Relaxed structures: Ga2Al2AsSb3

In Ga2Al2AsSb3, one Ga atom in 8 (next to 2 As and 2 Sb) was replaced by Si or Ge. All runs used one cell of 32 atoms, in which the atoms and the lattice relaxed.

Ga2Al2AsSb3 (Pmm2), relaxed in r2SCAN:
{"group": "Pmm2", "cell": {"a": 4.271, "b": 8.543, "c": 6.027}, "sites": [["Al", "2g", 0, 0.2648, 0.0096], ["As", "1b", 0, 0.5, 0.2498], ["Ga", "1c", 0.5, 0, 0.5074], ["Ga", "1d", 0.5, 0.5, 0.4764], ["Sb", "1a", 0, 0, 0.2497], ["Sb", "2h", 0.5, 0.2574, 0.7488]]}

Ga2Al2AsSb3 (Pmm2), relaxed in r2SCAN+D3(BJ):
{"group": "Pmm2", "cell": {"a": 4.249, "b": 8.501, "c": 5.996}, "sites": [["Al", "2g", 0, 0.2648, 0.0097], ["As", "1b", 0, 0.5, 0.2501], ["Ga", "1c", 0.5, 0, 0.5075], ["Ga", "1d", 0.5, 0.5, 0.4761], ["Sb", "1a", 0, 0, 0.2495], ["Sb", "2h", 0.5, 0.2575, 0.7487]]}

Si substituting for Ga (next to 2 As and 2 Sb) in Ga2Al2AsSb3 (Pmm2), 1 in 8, relaxed in r2SCAN:
{"group": "Fmm2", "cell": {"a": 17.004, "b": 17.298, "c": 11.978}, "sites": [["Al", "16e", 0.1161, 0.1257, 0.6282], ["Al", "16e", 0.1178, 0.1243, 0.1308], ["As", "8c", 0, 0.1239, 0.751], ["As", "8c", 0, 0.125, 0.2551], ["Ga", "4a", 0, 0, 0.8614], ["Ga", "8b", 0.25, 0.25, 0.3788], ["Ga", "8c", 0, 0.2477, 0.8618], ["Ga", "8d", 0.2498, 0, 0.8765], ["Sb", "8d", 0.1191, 0, 0.4972], ["Sb", "8d", 0.1215, 0, 0.0007], ["Sb", "16e", 0.1208, 0.249, 0.0008], ["Sb", "16e", 0.2491, 0.125, 0.7497], ["Si", "4a", 0, 0, 0.3584]]}

Si substituting for Ga (next to 2 As and 2 Sb) in Ga2Al2AsSb3 (Pmm2), 1 in 8, relaxed in PBEsol:
{"group": "Fmm2", "cell": {"a": 16.947, "b": 17.246, "c": 11.944}, "sites": [["Al", "16e", 0.116, 0.1258, 0.628], ["Al", "16e", 0.1177, 0.1241, 0.1308], ["As", "8c", 0, 0.124, 0.7517], ["As", "8c", 0, 0.1246, 0.2558], ["Ga", "4a", 0, 0, 0.8613], ["Ga", "8b", 0.25, 0.25, 0.3788], ["Ga", "8c", 0, 0.248, 0.8617], ["Ga", "8d", 0.2499, 0, 0.8761], ["Sb", "8d", 0.1192, 0, 0.4972], ["Sb", "8d", 0.1216, 0, 0.0004], ["Sb", "16e", 0.1207, 0.2489, 0.0008], ["Sb", "16e", 0.249, 0.1251, 0.7496], ["Si", "4a", 0, 0, 0.3588]]}

Si substituting for Ga (next to 2 As and 2 Sb) in Ga2Al2AsSb3 (Pmm2), 1 in 8, relaxed in r2SCAN+D3(BJ):
{"group": "Fmm2", "cell": {"a": 16.92, "b": 17.216, "c": 11.909}, "sites": [["Al", "16e", 0.1161, 0.1256, 0.6281], ["Al", "16e", 0.1177, 0.1244, 0.1309], ["As", "8c", 0, 0.1237, 0.7511], ["As", "8c", 0, 0.1252, 0.2555], ["Ga", "4a", 0, 0, 0.8614], ["Ga", "8b", 0.25, 0.25, 0.3788], ["Ga", "8c", 0, 0.2475, 0.8615], ["Ga", "8d", 0.2498, 0, 0.8766], ["Sb", "8d", 0.1191, 0, 0.4971], ["Sb", "8d", 0.1214, 0, 0.0009], ["Sb", "16e", 0.1207, 0.249, 0.0008], ["Sb", "16e", 0.249, 0.125, 0.7496], ["Si", "4a", 0, 0, 0.358]]}

Si substituting for Ga (next to 2 As and 2 Sb) in Ga2Al2AsSb3 (Pmm2), 1 in 8, relaxed in HSE06:
{"group": "Fmm2", "cell": {"a": 17.001, "b": 17.312, "c": 11.954}, "sites": [["Al", "16e", 0.1161, 0.1256, 0.6278], ["Al", "16e", 0.1177, 0.1242, 0.131], ["As", "8c", 0, 0.1238, 0.751], ["As", "8c", 0, 0.1247, 0.2557], ["Ga", "4a", 0, 0, 0.8615], ["Ga", "8b", 0.25, 0.25, 0.3789], ["Ga", "8c", 0, 0.2476, 0.8615], ["Ga", "8d", 0.2498, 0, 0.8765], ["Sb", "8d", 0.1186, 0, 0.4968], ["Sb", "8d", 0.1214, 0, 0.0012], ["Sb", "16e", 0.1206, 0.2489, 0.0012], ["Sb", "16e", 0.249, 0.125, 0.7494], ["Si", "4a", 0, 0, 0.3579]]}

Ge substituting for Ga (next to 2 As and 2 Sb) in Ga2Al2AsSb3 (Pmm2), 1 in 8, relaxed in r2SCAN:
{"group": "Fmm2", "cell": {"a": 17.039, "b": 17.29, "c": 12.025}, "sites": [["Al", "16e", 0.1169, 0.1257, 0.6292], ["Al", "16e", 0.118, 0.1257, 0.1298], ["As", "8c", 0, 0.1232, 0.7506], ["As", "8c", 0, 0.131, 0.2505], ["Ga", "4a", 0, 0, 0.8626], ["Ga", "8b", 0.25, 0.25, 0.3779], ["Ga", "8c", 0, 0.2462, 0.8625], ["Ga", "8d", 0.2495, 0, 0.8779], ["Ge", "4a", 0, 0, 0.3579], ["Sb", "8d", 0.121, 0, 0.0016], ["Sb", "8d", 0.1215, 0, 0.5009], ["Sb", "16e", 0.1214, 0.2498, 0.9996], ["Sb", "16e", 0.2494, 0.1249, 0.7503]]}

Ge substituting for Ga (next to 2 As and 2 Sb) in Ga2Al2AsSb3 (Pmm2), 1 in 8, relaxed in PBEsol:
{"group": "Fmm2", "cell": {"a": 16.983, "b": 17.243, "c": 11.987}, "sites": [["Al", "16e", 0.1168, 0.1258, 0.629], ["Al", "16e", 0.118, 0.1255, 0.1298], ["As", "8c", 0, 0.1233, 0.7513], ["As", "8c", 0, 0.1303, 0.2515], ["Ga", "4a", 0, 0, 0.8623], ["Ga", "8b", 0.25, 0.25, 0.3777], ["Ga", "8c", 0, 0.2464, 0.8624], ["Ga", "8d", 0.2494, 0, 0.8777], ["Ge", "4a", 0, 0, 0.3579], ["Sb", "8d", 0.1209, 0, 0.0013], ["Sb", "8d", 0.1215, 0, 0.5007], ["Sb", "16e", 0.1213, 0.2497, 0.9996], ["Sb", "16e", 0.2494, 0.1248, 0.7502]]}

Ge substituting for Ga (next to 2 As and 2 Sb) in Ga2Al2AsSb3 (Pmm2), 1 in 8, relaxed in r2SCAN+D3(BJ):
{"group": "Fmm2", "cell": {"a": 16.953, "b": 17.209, "c": 11.957}, "sites": [["Al", "16e", 0.1168, 0.1257, 0.6291], ["Al", "16e", 0.118, 0.1257, 0.13], ["As", "8c", 0, 0.1231, 0.7508], ["As", "8c", 0, 0.1312, 0.2509], ["Ga", "4a", 0, 0, 0.8626], ["Ga", "8b", 0.25, 0.25, 0.3778], ["Ga", "8c", 0, 0.246, 0.8624], ["Ga", "8d", 0.2494, 0, 0.8781], ["Ge", "4a", 0, 0, 0.3573], ["Sb", "8d", 0.1209, 0, 0.0018], ["Sb", "8d", 0.1214, 0, 0.5006], ["Sb", "16e", 0.1213, 0.2497, 0.9996], ["Sb", "16e", 0.2494, 0.1248, 0.7502]]}

Ge substituting for Ga (next to 2 As and 2 Sb) in Ga2Al2AsSb3 (Pmm2), 1 in 8, relaxed in HSE06:
{"group": "Fmm2", "cell": {"a": 17.033, "b": 17.3, "c": 12.017}, "sites": [["Al", "16e", 0.1169, 0.1256, 0.6289], ["Al", "16e", 0.118, 0.1258, 0.1298], ["As", "8c", 0, 0.1231, 0.7506], ["As", "8c", 0, 0.131, 0.2509], ["Ga", "4a", 0, 0, 0.863], ["Ga", "8b", 0.25, 0.25, 0.3779], ["Ga", "8c", 0, 0.246, 0.8624], ["Ga", "8d", 0.2495, 0, 0.8781], ["Ge", "4a", 0, 0, 0.3573], ["Sb", "8d", 0.121, 0, 0.5007], ["Sb", "8d", 0.121, 0, 0.0021], ["Sb", "16e", 0.1212, 0.2497, 0.9999], ["Sb", "16e", 0.2494, 0.1248, 0.75]]}
